Relaxed structures: NpB2C

In NpB2C, every C atom was replaced by Si or Ge. Each began in the structure of NpB2C, and the atoms and the lattice relaxed within its symmetry.

NpB2C (R-3m), spin-polarized, relaxed in LDA:
{"group": "R-3m", "cell": {"a": 6.452, "c": 10.398}, "sites": [["B", "18g", 0, 0.2708, 0.5], ["C", "9d", 0, 0.5, 0.5], ["Np", "3a", 0, 0, 0], ["Np", "6c", 0, 0, 0.3102]]}

NpB2Si (R-3m), spin-polarized, unstable to distortion according to a learned potential, relaxed in LDA:
{"group": "R-3m", "cell": {"a": 7.25, "c": 11.202}, "sites": [["B", "18g", 0, 0.234, 0.5], ["Np", "3a", 0, 0, 0], ["Np", "6c", 0, 0, 0.327], ["Si", "9d", 0, 0.5, 0.5]]}

NpB2Ge (R-3m), spin-polarized, unstable to distortion according to a learned potential, relaxed in LDA:
{"group": "R-3m", "cell": {"a": 7.352, "c": 11.407}, "sites": [["B", "18g", 0, 0.2298, 0.5], ["Ge", "9d", 0, 0.5, 0.5], ["Np", "3a", 0, 0, 0], ["Np", "6c", 0, 0, 0.3295]]}
